Computed properties of AlB3P3As (Cm)

The starting structure is that of BP (P6_3mc), with 1/4 of the P replaced by As and 1/4 of the B replaced by Al in one ordered arrangement.

Structure relaxed by r2SCAN in the program VASP. Also run on that structure: the hybrid HSE06 (VASP). Relaxed separately: PBEsol (VASP).

Computing times, on virtual CPUs of a shared Intel Xeon server
Method | k-points | One run
r2SCAN (VASP) | 11×7×11 | not given
r2SCAN (GPAW) | 11×7×11 | 5.9 min on 8 CPUs
PBEsol (VASP) | 11×7×11 | not given
LAK (VASP) | 11×7×11 | not given
HLE17 (VASP) | 11×7×11 | not given
HSE06 (VASP) | 6×4×6 | not given
HSEsol (VASP) | 6×4×6 | not given
RPA@r2SCAN (VASP) | n/a | not given
One run is the wall time to compute the 8-atom cell from scratch, at fixed geometry with those k-points, plus any analysis of its bands, orbitals and charges, which differs between methods. The RPA's time for a cell covers about twenty starts of its program, on the primitive cell and several k-meshes, which count as one run.

The formation energy's elemental references include orthorhombic P.

The crystal is monoclinic (Cm). Its primitive cell in JSON:
{"lattice_angstrom": [[0.0, 3.3872, 0.0], [-2.7946, 0.0, 5.2509], [6.4595, -1.6936, -0.0349]], "species": ["B", "B", "B", "Al", "P", "P", "P", "As"], "fractional": [[0.7443, 0.0809, 0.4885], [0.0016, 0.6532, 0.0032], [0.2543, 0.5858, 0.5086], [0.5031, 0.1818, 0.0061], [0.9199, 0.2792, 0.8399], [0.1858, 0.8481, 0.3715], [0.7024, 0.3727, 0.4048], [0.4387, 0.7484, 0.8773]]}

Property | Method and value
Band gap (eV) | r2SCAN gives 0.78, HSE06 gives 1.24, PBEsol gives 0.36
Formation energy (eV/atom) | r2SCAN gives −0.199, PBEsol gives −0.124
Volume per atom (Å³) | r2SCAN gives 14.32, PBEsol gives 14.18
Harmonic-mean electron mass (m_e) | PBEsol gives 0.356
Harmonic-mean hole mass (m_e) | r2SCAN gives 0.34, PBEsol gives 0.34

In r2SCAN the gap is indirect; the valence edge is mainly P p and As p. The tight-binding model GFN1-xTB disagrees on the harmonic-mean electron mass, giving 0.113 m_e.

At 0 K, the machine-learned potential PET-OMat-S finds no imaginary vibration in a supercell of 16 atoms. The RPA's numerical error is about 5 meV per atom in a crystal with a clear gap and 15 in one without, or at times three times that, so it doesn't resolve smaller differences. In RPA@r2SCAN (VASP), at the r2SCAN geometry, this crystal's formation energy from the elements is −0.235 eV/atom.